Relaxed structures: Hf3Zr4TiN8

One point defect at a time was put into Hf3Zr4TiN8: Zr vacancy (site 3 of 4); Hf vacancy (site 3 of 3). The perfect cell has 48 atoms. Its lattice was held, and the atoms relaxed.

A neutral Zr vacancy (site 3 of 4) in Hf3Zr4TiN8 (Cm), 48-atom cell, relaxed in r2SCAN:
47
Lattice="0 5.5428 0 -4.8002 2.7714 0 0 -1.8476 20.8788" pbc="T T T"
N 0 -0.002 0.035
N -1.602 2.772 0.031
N -3.198 5.544 0.031
Zr -1.609 0.928 1.414
Zr -3.191 3.699 1.414
Zr 0 3.688 1.413
N -3.2 1.847 2.737
N 0 1.847 2.734
N -1.6 4.619 2.737
Ti 0 -0.006 3.88
Ti -1.604 2.773 3.942
Ti -3.196 5.544 3.942
N -1.602 0.925 5.092
N -3.198 3.696 5.092
N 0 3.69 5.093
Zr 0 1.829 6.408
Zr -3.216 1.856 6.415
Zr -1.584 4.628 6.415
N 0 0.002 7.795
N -1.598 2.769 7.807
N -3.202 5.54 7.807
Hf -1.557 0.899 9.116
Hf -3.243 3.67 9.116
Hf 0 3.742 9.113
N -3.137 1.811 10.299
N 0 1.921 10.301
N -1.663 4.582 10.299
Zr -1.598 2.771 11.75
Zr -3.202 5.542 11.75
N -1.663 0.96 13.057
N 0 3.626 13.055
N -3.138 3.732 13.057
Zr 0 1.767 14.313
Zr -3.273 1.889 14.309
Zr -1.527 4.661 14.309
N -1.6 2.773 15.717
N -3.2 5.544 15.717
N 0 -0.001 15.757
Hf -1.586 0.916 16.982
Hf -3.214 3.688 16.982
Hf 0 3.714 16.99
N -3.197 1.847 18.313
N 0 1.852 18.312
N -1.603 4.618 18.313
Hf 0 0.003 19.648
Hf -1.603 2.77 19.627
Hf -3.197 5.541 19.627

A neutral Zr vacancy (site 3 of 4) in Hf3Zr4TiN8 (Cm), 48-atom cell, relaxed in PBEsol:
47
Lattice="0 5.5067 0 -4.7689 2.7533 0 0 -1.8356 20.737" pbc="T T T"
N 0 -0.001 0.047
N -1.591 2.754 0.045
N -3.178 5.508 0.045
Zr -1.595 0.92 1.408
Zr -3.174 3.673 1.408
Zr 0 3.668 1.408
N -3.179 1.835 2.727
N 0 1.835 2.724
N -1.59 4.589 2.727
Ti 0 -0.004 3.871
Ti -1.593 2.754 3.908
Ti -3.176 5.508 3.908
N -1.591 0.919 5.054
N -3.178 3.672 5.054
N 0 3.667 5.054
Zr -3.19 1.841 6.374
Zr 0 1.822 6.368
Zr -1.579 4.594 6.374
N 0 0.002 7.724
N -1.588 2.751 7.745
N -3.181 5.504 7.745
Hf -1.547 0.893 9.05
Hf -3.222 3.647 9.05
Hf 0 3.718 9.048
N -3.125 1.804 10.244
N 0 1.898 10.246
N -1.644 4.557 10.244
Zr -1.588 2.753 11.656
Zr -3.181 5.506 11.656
N -1.643 0.949 12.966
N 0 3.612 12.964
N -3.126 3.702 12.966
Zr 0 1.769 14.218
Zr -3.239 1.87 14.216
Zr -1.529 4.623 14.216
N 0 -0.001 15.629
N -1.589 2.755 15.594
N -3.18 5.508 15.594
Hf -1.579 0.913 16.869
Hf -3.19 3.666 16.869
Hf 0 3.685 16.874
N -3.177 1.835 18.19
N 0 1.839 18.189
N -1.592 4.588 18.19
Hf 0 0.002 19.511
Hf -1.592 2.752 19.494
Hf -3.177 5.506 19.494

A neutral Hf vacancy (site 3 of 3) in Hf3Zr4TiN8 (Cm), 48-atom cell, relaxed in r2SCAN:
47
Lattice="0 5.5428 0 -4.8002 2.7714 0 0 -1.8476 20.8788" pbc="T T T"
N -1.689 2.823 0.076
N 0 5.441 0.075
N -3.111 5.595 0.076
Zr -1.549 0.951 1.379
Zr 0 3.64 1.382
Zr -3.251 3.723 1.379
N -3.2 1.849 2.691
N 0 1.848 2.741
N -1.6 4.621 2.691
Ti 0 0.036 3.889
Ti -1.573 2.757 3.879
Ti -3.227 5.528 3.879
N -1.603 0.922 5.065
N -3.197 3.693 5.065
N 0 3.701 5.065
Zr -3.197 1.846 6.367
Zr 0 1.85 6.405
Zr -1.603 4.618 6.367
N 0 -0.007 7.772
N -1.608 2.776 7.771
N -3.192 5.547 7.771
Hf -1.603 0.923 9.056
Hf -3.198 3.695 9.056
Hf 0 3.696 9.055
N -3.196 1.845 10.326
N 0 1.851 10.324
N -1.604 4.617 10.326
Zr 0 -0.003 11.706
Zr -1.603 2.772 11.729
Zr -3.198 5.544 11.729
N -1.601 0.925 13.052
N -3.2 3.696 13.052
N 0 3.692 13.052
Zr 0 1.832 14.385
Zr -3.212 1.854 14.39
Zr -1.588 4.625 14.39
N 0 0.001 15.761
N -1.599 2.769 15.783
N -3.201 5.541 15.783
Hf -1.557 0.9 17.058
Hf -3.243 3.671 17.058
Hf 0 3.743 17.056
N -3.119 1.8 18.291
N 0 1.941 18.292
N -1.681 4.571 18.291
Hf -1.598 2.771 19.667
Hf -3.202 5.542 19.667

A neutral Hf vacancy (site 3 of 3) in Hf3Zr4TiN8 (Cm), 48-atom cell, relaxed in PBEsol:
47
Lattice="0 5.5067 0 -4.7689 2.7533 0 0 -1.8356 20.737" pbc="T T T"
N -1.664 2.797 0.083
N 0 5.421 0.082
N -3.105 5.55 0.083
Zr -1.543 0.943 1.371
Zr 0 3.62 1.375
Zr -3.226 3.697 1.371
N -3.179 1.837 2.682
N 0 1.836 2.727
N -1.59 4.59 2.682
Ti 0 0.026 3.862
Ti -1.571 2.743 3.854
Ti -3.198 5.497 3.854
N -1.593 0.916 5.026
N -3.176 3.669 5.026
N 0 3.677 5.025
Zr -3.177 1.835 6.327
Zr -1.592 4.588 6.327
Zr 0 1.837 6.353
N 0 -0.005 7.708
N -1.595 2.756 7.707
N -3.174 5.51 7.707
Hf -1.591 0.917 8.993
Hf -3.178 3.671 8.993
Hf 0 3.671 8.993
N -3.177 1.834 10.265
N 0 1.838 10.264
N -1.592 4.587 10.265
Zr 0 -0.002 11.629
Zr -1.591 2.754 11.646
Zr -3.177 5.507 11.646
N -1.59 0.918 12.962
N -3.179 3.672 12.962
N 0 3.669 12.963
Zr -3.188 1.84 14.291
Zr 0 1.824 14.287
Zr -1.581 4.593 14.291
N 0 0 15.638
N -1.589 2.752 15.665
N -3.18 5.505 15.665
Hf -1.547 0.894 16.943
Hf -3.222 3.647 16.943
Hf 0 3.718 16.941
N -3.111 1.795 18.175
N 0 1.914 18.176
N -1.658 4.549 18.175
Hf -1.588 2.753 19.531
Hf -3.181 5.506 19.531
